Relaxed structures: ZrPtSSe3

One point defect at a time was put into ZrPtSSe3: S-on-Se antisite (site 2 of 3); Zr vacancy. The perfect cell has 24 atoms. Its lattice was held, and the atoms relaxed.

ZrPtSSe3 (P3m1), relaxed in rev-vdW-DF2 (Quantum ESPRESSO):
{"group": "P3m1", "cell": {"a": 3.705, "c": 11.256}, "sites": [["Pt", "1b", "1/3", "2/3", 0.507], ["S", "1c", "2/3", "1/3", 0.612], ["Se", "1a", 0, 0, 0.3908], ["Se", "1a", 0, 0, 0.8527], ["Se", "1c", "2/3", "1/3", 0.1412], ["Zr", "1b", "1/3", "2/3", 0.9963]]}

A neutral S-on-Se antisite (site 2 of 3) in ZrPtSSe3 (P3m1), 24-atom cell, relaxed in rev-vdW-DF2 (Quantum ESPRESSO):
{"group": "P3m1", "cell": {"a": 7.409, "c": 11.256}, "sites": [["Pt", "1b", "1/3", "2/3", 0.5055], ["Pt", "3d", 0.3333, 0.1666, 0.507], ["S", "1a", 0, 0, 0.1259], ["S", "1a", 0, 0, 0.6121], ["S", "3d", 0.0011, 0.5005, 0.6115], ["Se", "1c", "2/3", "1/3", 0.3911], ["Se", "1c", "2/3", "1/3", 0.8552], ["Se", "3d", 0.1659, 0.3317, 0.3902], ["Se", "3d", 0.1672, 0.3344, 0.8538], ["Se", "3d", 0.5002, 0.0005, 0.143], ["Zr", "1b", "1/3", "2/3", 0.9975], ["Zr", "3d", 0.3305, 0.1652, 0.9987]]}

A neutral Zr vacancy in ZrPtSSe3 (P3m1), 24-atom cell, relaxed in rev-vdW-DF2 (Quantum ESPRESSO):
{"group": "P3m1", "cell": {"a": 7.409, "c": 11.256}, "sites": [["Pt", "1a", 0, 0, 0.5049], ["Pt", "3d", 0.0004, 0.5002, 0.5046], ["S", "1c", "2/3", "1/3", 0.6121], ["S", "3d", 0.167, 0.334, 0.6097], ["Se", "1b", "1/3", "2/3", 0.3841], ["Se", "1b", "1/3", "2/3", 0.8545], ["Se", "1c", "2/3", "1/3", 0.1459], ["Se", "3d", 0.1649, 0.3298, 0.1394], ["Se", "3d", 0.3333, 0.1666, 0.3881], ["Se", "3d", 0.3364, 0.1682, 0.8589], ["Zr", "3d", 0.0007, 0.5004, 0]]}
